Relaxed structures: BaHfS3

In BaHfS3, one Ba atom in 6 was replaced by Sr or La. All runs used one cell of 30 atoms, in which the atoms and the lattice relaxed.

BaHfS3 (R-3c), relaxed in r2SCAN+SOC:
{"group": "R-3c", "cell": {"a": 7.089, "c": 16.999}, "sites": [["Ba", "6a", 0, 0, 0.25], ["Hf", "6b", 0, 0, 0], ["S", "18e", 0, 0.4469, 0.75]]}

BaHfS3 (R-3c), relaxed in HISS:
{"group": "R-3c", "cell": {"a": 7.071, "c": 16.946}, "sites": [["Ba", "6a", 0, 0, 0.25], ["Hf", "6b", 0, 0, 0], ["S", "18e", 0, 0.4453, 0.75]]}

Sr substituting for Ba in BaHfS3 (R-3c), 1 in 6, relaxed in r2SCAN:
{"group": "P321", "cell": {"a": 7.08, "c": 16.948}, "sites": [["Ba", "1a", 0, 0, 0], ["Ba", "2d", "1/3", "2/3", 0.1669], ["Ba", "2d", "1/3", "2/3", 0.6665], ["Hf", "2c", 0, 0, 0.2516], ["Hf", "2d", "1/3", "2/3", 0.4179], ["Hf", "2d", "1/3", "2/3", 0.9162], ["S", "3e", 0, 0.5535, 0], ["S", "3f", 0, 0.4244, 0.5], ["S", "6g", 0.1099, 0.7772, 0.335], ["S", "6g", 0.1124, 0.3331, 0.8326], ["Sr", "1b", 0, 0, 0.5]]}

Sr substituting for Ba in BaHfS3 (R-3c), 1 in 6, relaxed in PBEsol:
{"group": "P321", "cell": {"a": 7.021, "c": 16.701}, "sites": [["Ba", "1a", 0, 0, 0], ["Ba", "2d", "1/3", "2/3", 0.1669], ["Ba", "2d", "1/3", "2/3", 0.6667], ["Hf", "2c", 0, 0, 0.2515], ["Hf", "2d", "1/3", "2/3", 0.4179], ["Hf", "2d", "1/3", "2/3", 0.9162], ["S", "3e", 0, 0.557, 0], ["S", "3f", 0, 0.4218, 0.5], ["S", "6g", 0.1072, 0.7742, 0.3349], ["S", "6g", 0.1089, 0.3331, 0.8326], ["Sr", "1b", 0, 0, 0.5]]}

Sr substituting for Ba in BaHfS3 (R-3c), 1 in 6, relaxed in r2SCAN+SOC:
{"group": "P321", "cell": {"a": 7.076, "c": 16.943}, "sites": [["Ba", "1a", 0, 0, 0], ["Ba", "2d", "1/3", "2/3", 0.1669], ["Ba", "2d", "1/3", "2/3", 0.6665], ["Hf", "2c", 0, 0, 0.2516], ["Hf", "2d", "1/3", "2/3", 0.4179], ["Hf", "2d", "1/3", "2/3", 0.9162], ["S", "3e", 0, 0.5531, 0], ["S", "3f", 0, 0.4247, 0.5], ["S", "6g", 0.1102, 0.7776, 0.335], ["S", "6g", 0.1128, 0.3331, 0.8326], ["Sr", "1b", 0, 0, 0.5]]}

Sr substituting for Ba in BaHfS3 (R-3c), 1 in 6, relaxed in HSE06:
{"group": "P321", "cell": {"a": 7.075, "c": 16.933}, "sites": [["Ba", "1a", 0, 0, 0], ["Ba", "2d", "1/3", "2/3", 0.1668], ["Ba", "2d", "1/3", "2/3", 0.6667], ["Hf", "2c", 0, 0, 0.2515], ["Hf", "2d", "1/3", "2/3", 0.4178], ["Hf", "2d", "1/3", "2/3", 0.9162], ["S", "3e", 0, 0.5554, 0], ["S", "3f", 0, 0.4232, 0.5], ["S", "6g", 0.1084, 0.7755, 0.3349], ["S", "6g", 0.1106, 0.3331, 0.8326], ["Sr", "1b", 0, 0, 0.5]]}

Sr substituting for Ba in BaHfS3 (R-3c), 1 in 6, relaxed in HISS:
{"group": "P321", "cell": {"a": 7.059, "c": 16.898}, "sites": [["Ba", "1a", 0, 0, 0], ["Ba", "2d", "1/3", "2/3", 0.1668], ["Ba", "2d", "1/3", "2/3", 0.6666], ["Hf", "2c", 0, 0, 0.2515], ["Hf", "2d", "1/3", "2/3", 0.4178], ["Hf", "2d", "1/3", "2/3", 0.9162], ["S", "3e", 0, 0.5547, 0], ["S", "3f", 0, 0.4236, 0.5], ["S", "6g", 0.1088, 0.7759, 0.3348], ["S", "6g", 0.1113, 0.3331, 0.8327], ["Sr", "1b", 0, 0, 0.5]]}

La substituting for Ba in BaHfS3 (R-3c), 1 in 6, relaxed in r2SCAN:
{"group": "P321", "cell": {"a": 7.069, "c": 16.893}, "sites": [["Ba", "1a", 0, 0, 0], ["Ba", "2d", "1/3", "2/3", 0.1618], ["Ba", "2d", "1/3", "2/3", 0.6693], ["Hf", "2c", 0, 0, 0.2506], ["Hf", "2d", "1/3", "2/3", 0.4166], ["Hf", "2d", "1/3", "2/3", 0.9161], ["La", "1b", 0, 0, 0.5], ["S", "3e", 0, 0.5503, 0], ["S", "3f", 0, 0.4124, 0.5], ["S", "6g", 0.1046, 0.7792, 0.3405], ["S", "6g", 0.1149, 0.3337, 0.8308]]}

La substituting for Ba in BaHfS3 (R-3c), 1 in 6, relaxed in PBEsol:
{"group": "P321", "cell": {"a": 7.01, "c": 16.634}, "sites": [["Ba", "1a", 0, 0, 0], ["Ba", "2d", "1/3", "2/3", 0.1608], ["Ba", "2d", "1/3", "2/3", 0.6693], ["Hf", "2c", 0, 0, 0.2514], ["Hf", "2d", "1/3", "2/3", 0.4173], ["Hf", "2d", "1/3", "2/3", 0.9158], ["La", "1b", 0, 0, 0.5], ["S", "3e", 0, 0.5537, 0], ["S", "3f", 0, 0.4113, 0.5], ["S", "6g", 0.1013, 0.7773, 0.3414], ["S", "6g", 0.1117, 0.3338, 0.8306]]}

La substituting for Ba in BaHfS3 (R-3c), 1 in 6, relaxed in r2SCAN+SOC:
{"group": "P321", "cell": {"a": 7.065, "c": 16.887}, "sites": [["Ba", "1a", 0, 0, 0], ["Ba", "2d", "1/3", "2/3", 0.1619], ["Ba", "2d", "1/3", "2/3", 0.6693], ["Hf", "2c", 0, 0, 0.2507], ["Hf", "2d", "1/3", "2/3", 0.4167], ["Hf", "2d", "1/3", "2/3", 0.9161], ["La", "1b", 0, 0, 0.5], ["S", "3e", 0, 0.5501, 0], ["S", "3f", 0, 0.4127, 0.5], ["S", "6g", 0.1049, 0.7795, 0.3405], ["S", "6g", 0.1151, 0.3337, 0.8308]]}

La substituting for Ba in BaHfS3 (R-3c), 1 in 6, relaxed in HSE06:
{"group": "P321", "cell": {"a": 7.059, "c": 16.892}, "sites": [["Ba", "1a", 0, 0, 0], ["Ba", "2d", "1/3", "2/3", 0.1602], ["Ba", "2d", "1/3", "2/3", 0.6697], ["Hf", "2c", 0, 0, 0.251], ["Hf", "2d", "1/3", "2/3", 0.4168], ["Hf", "2d", "1/3", "2/3", 0.9158], ["La", "1b", 0, 0, 0.5], ["S", "3e", 0, 0.5515, 0], ["S", "3f", 0, 0.4111, 0.5], ["S", "6g", 0.1024, 0.7781, 0.3412], ["S", "6g", 0.1137, 0.3337, 0.8306]]}
